Relaxed structures: Th3Al2

Biaxial strain was applied to Th3Al2 in the (001) plane. Positive strain is tensile. The atoms and the rest of the lattice relaxed, so that the only stress is the imposed one.

Th3Al2 (P4/mbm), relaxed in r2SCAN+SOC:
{"group": "P4/mbm", "cell": {"a": 8.543, "c": 3.774}, "sites": [["Al", "4g", 0.1131, 0.6131, 0], ["Th", "2a", 0, 0, 0], ["Th", "4h", 0.1809, 0.3191, 0.5]]}

Th3Al2 (P4/mbm), -1.5% biaxial strain in the (001) plane, relaxed in r2SCAN:
{"group": "P4/mbm", "cell": {"a": 8.466, "c": 3.813}, "sites": [["Al", "4g", 0.1128, 0.6128, 0], ["Th", "2a", 0, 0, 0], ["Th", "4h", 0.1812, 0.3188, 0.5]]}

Th3Al2 (P4/mbm), -1.5% biaxial strain in the (001) plane, relaxed in PBEsol:
{"group": "P4/mbm", "cell": {"a": 8.405, "c": 3.692}, "sites": [["Al", "4g", 0.1129, 0.6129, 0], ["Th", "2a", 0, 0, 0], ["Th", "4h", 0.1816, 0.3184, 0.5]]}

Th3Al2 (P4/mbm), +1.5% biaxial strain in the (001) plane, relaxed in r2SCAN:
{"group": "P4/mbm", "cell": {"a": 8.724, "c": 3.668}, "sites": [["Al", "4g", 0.1118, 0.6118, 0], ["Th", "2a", 0, 0, 0], ["Th", "4h", 0.1822, 0.3178, 0.5]]}

Th3Al2 (P4/mbm), +1.5% biaxial strain in the (001) plane, relaxed in PBEsol:
{"group": "P4/mbm", "cell": {"a": 8.661, "c": 3.572}, "sites": [["Al", "4g", 0.1118, 0.6118, 0], ["Th", "2a", 0, 0, 0], ["Th", "4h", 0.1825, 0.3175, 0.5]]}

Th3Al2 (P4/mbm), +3% biaxial strain in the (001) plane, relaxed in r2SCAN (doubtful):
{"group": "P4/mbm", "cell": {"a": 8.853, "c": 3.62}, "sites": [["Al", "4g", 0.1114, 0.6114, 0], ["Th", "2a", 0, 0, 0], ["Th", "4h", 0.1826, 0.3174, 0.5]]}

Th3Al2 (P4/mbm), +3% biaxial strain in the (001) plane, relaxed in PBEsol:
{"group": "P4/mbm", "cell": {"a": 8.789, "c": 3.528}, "sites": [["Al", "4g", 0.1114, 0.6114, 0], ["Th", "2a", 0, 0, 0], ["Th", "4h", 0.1829, 0.3171, 0.5]]}

Th3Al2 (P4/mbm), +3% biaxial strain in the (001) plane, relaxed in r2SCAN+SOC:
{"group": "P4/mbm", "cell": {"a": 8.799, "c": 3.648}, "sites": [["Al", "4g", 0.1122, 0.6122, 0], ["Th", "2a", 0, 0, 0], ["Th", "4h", 0.1818, 0.3182, 0.5]]}

Th3Al2 (P4/mbm), +3% biaxial strain in the (001) plane, other dimensions held, relaxed in r2SCAN:
{"group": "P4/mbm", "cell": {"a": 8.853, "c": 3.73}, "sites": [["Al", "4g", 0.112, 0.612, 0], ["Th", "2a", 0, 0, 0], ["Th", "4h", 0.1819, 0.3181, 0.5]]}

Th3Al2 (P4/mbm), +3% biaxial strain in the (001) plane, other dimensions held, relaxed in PBEsol:
{"group": "P4/mbm", "cell": {"a": 8.789, "c": 3.623}, "sites": [["Al", "4g", 0.112, 0.612, 0], ["Th", "2a", 0, 0, 0], ["Th", "4h", 0.1824, 0.3176, 0.5]]}
